Trigonal ScSb2InO6 from first principles

ScSb2InO6 was built from ScBi2InO6 (R3) by replacing Bi by Sb.

Method
The geometry is from PBEsol (our DFT code, 420 eV cutoff) under symmetry constraints. Single-point runs followed with the hybrid HSE06 (VASP) and HLE17 (VASP).

Computing times, on virtual CPUs of a shared Intel Xeon server
Method | k-points | One run
PBEsol (our DFT code) | 6×6×6 | 2.1 min on 1 CPU
HLE17 (VASP) | 6×6×6 | not given
r2SCAN (our DFT code) | 6×6×6 | 2.1 min on 1 CPU
HSE06 (VASP) | 3×3×3 | not given
One run is the wall time to compute the 10-atom cell from scratch, at fixed geometry with those k-points, plus any analysis of its bands, orbitals and charges, which differs between methods.

Spin-orbit coupling is left out of the properties listed below, though the crystal holds Sb. HLE17 is the meta-GGA TPSS with its exchange raised by a quarter and its correlation halved, for band gaps.

Structure
{"space_group": "R3 (No. 146, hexagonal axes)", "abc_angstrom": [5.849, 5.849, 14.927], "angles": [90, 90, 120], "sites": [["O", "9b", 0.1411, 0.3634, 0.2709], ["O", "9b", 0.2943, 0.1971, 0.1073], ["Sc", "3a", 0, 0, 0.2161], ["In", "3a", 0, 0, 0.7167], ["Sb", "3a", 0, 0, 0.0172], ["Sb", "3a", 0, 0, 0.5161]]}

Sc has 6 O at 2.03 to 2.22 Å; In has 6 O at 2.09 to 2.29 Å; Sb has 3 O at 2.03 to 2.04 Å.

Stability
At 0 K, PBEsol finds no imaginary vibration at the zone centre. r2SCAN in our DFT code relaxes the crystal into a higher symmetry, or very nearly so.

Properties
Property | Method and value
Band gap (eV) | PBEsol gives 3.23, HSE06 gives 4.44, HLE17 gives 3.97
Formation energy (eV/atom) | PBEsol gives −1.918
Volume per atom (Å³) | PBEsol gives 14.74
Mean static permittivity | PBEsol gives 12.8
Bulk modulus (GPa) | PBEsol gives 43
Harmonic-mean electron mass (m_e) | PBEsol gives 0.702, HLE17 gives 0.859
Harmonic-mean hole mass (m_e) | PBEsol gives 2.44
Long-wavelength refractive index | PBEsol gives 2.21
Shear modulus (GPa) | PBEsol gives 29
Debye temperature from elasticity (K) | PBEsol gives 307

In PBEsol the gap is indirect; the valence edge is mainly O p.